Relaxed structures: BeS

Biaxial strain was applied to BeS in the (0001) plane. Positive strain is tensile. The atoms and the rest of the lattice relaxed, so that the only stress is the imposed one.

BeS (P63mc), -1% biaxial strain in the (0001) plane, relaxed in r2SCAN (VASP):
{"group": "P6_3mc", "cell": {"a": 3.403, "c": 5.684}, "sites": [["Be", "2b", "1/3", "2/3", 0.0008], ["S", "2b", "1/3", "2/3", 0.3733]]}

BeS (P63mc), -1% biaxial strain in the (0001) plane, relaxed in PBEsol (ABINIT):
{"group": "P6_3mc", "cell": {"a": 3.378, "c": 5.644}, "sites": [["Be", "2b", "1/3", "2/3", 0.0009], ["S", "2b", "1/3", "2/3", 0.3732]]}

BeS (P63mc), -1% biaxial strain in the (0001) plane, relaxed in AM05 (VASP):
{"group": "P6_3mc", "cell": {"a": 3.387, "c": 5.655}, "sites": [["Be", "2b", "1/3", "2/3", 0.0008], ["S", "2b", "1/3", "2/3", 0.3733]]}

BeS (P63mc), +1% biaxial strain in the (0001) plane, relaxed in r2SCAN (VASP):
{"group": "P6_3mc", "cell": {"a": 3.471, "c": 5.648}, "sites": [["Be", "2b", "1/3", "2/3", 0.9994], ["S", "2b", "1/3", "2/3", 0.3747]]}

BeS (P63mc), +1% biaxial strain in the (0001) plane, relaxed in PBEsol (ABINIT):
{"group": "P6_3mc", "cell": {"a": 3.446, "c": 5.605}, "sites": [["Be", "2b", "1/3", "2/3", 0.9993], ["S", "2b", "1/3", "2/3", 0.3748]]}

BeS (P63mc), +1% biaxial strain in the (0001) plane, relaxed in AM05 (VASP):
{"group": "P6_3mc", "cell": {"a": 3.455, "c": 5.617}, "sites": [["Be", "2b", "1/3", "2/3", 0.9992], ["S", "2b", "1/3", "2/3", 0.3749]]}

BeS (P63mc), +2% biaxial strain in the (0001) plane, relaxed in r2SCAN (VASP):
{"group": "P6_3mc", "cell": {"a": 3.506, "c": 5.63}, "sites": [["Be", "2b", "1/3", "2/3", 0.9989], ["S", "2b", "1/3", "2/3", 0.3752]]}

BeS (P63mc), +2% biaxial strain in the (0001) plane, relaxed in PBEsol (ABINIT):
{"group": "P6_3mc", "cell": {"a": 3.48, "c": 5.585}, "sites": [["Be", "2b", "1/3", "2/3", 0.9986], ["S", "2b", "1/3", "2/3", 0.3755]]}

BeS (P63mc), +2% biaxial strain in the (0001) plane, relaxed in AM05 (VASP):
{"group": "P6_3mc", "cell": {"a": 3.489, "c": 5.598}, "sites": [["Be", "2b", "1/3", "2/3", 0.9985], ["S", "2b", "1/3", "2/3", 0.3756]]}

BeS (P63mc), +2% biaxial strain in the (0001) plane, other dimensions held, relaxed in r2SCAN (VASP):
{"group": "P6_3mc", "cell": {"a": 3.506, "c": 5.666}, "sites": [["Be", "2b", "1/3", "2/3", 0.9992], ["S", "2b", "1/3", "2/3", 0.3749]]}

BeS (P63mc), +2% biaxial strain in the (0001) plane, other dimensions held, relaxed in PBEsol (ABINIT):
{"group": "P6_3mc", "cell": {"a": 3.48, "c": 5.623}, "sites": [["Be", "2b", "1/3", "2/3", 0.999], ["S", "2b", "1/3", "2/3", 0.3751]]}

BeS (P63mc), +2% biaxial strain in the (0001) plane, other dimensions held, relaxed in AM05 (VASP):
{"group": "P6_3mc", "cell": {"a": 3.489, "c": 5.636}, "sites": [["Be", "2b", "1/3", "2/3", 0.9989], ["S", "2b", "1/3", "2/3", 0.3752]]}
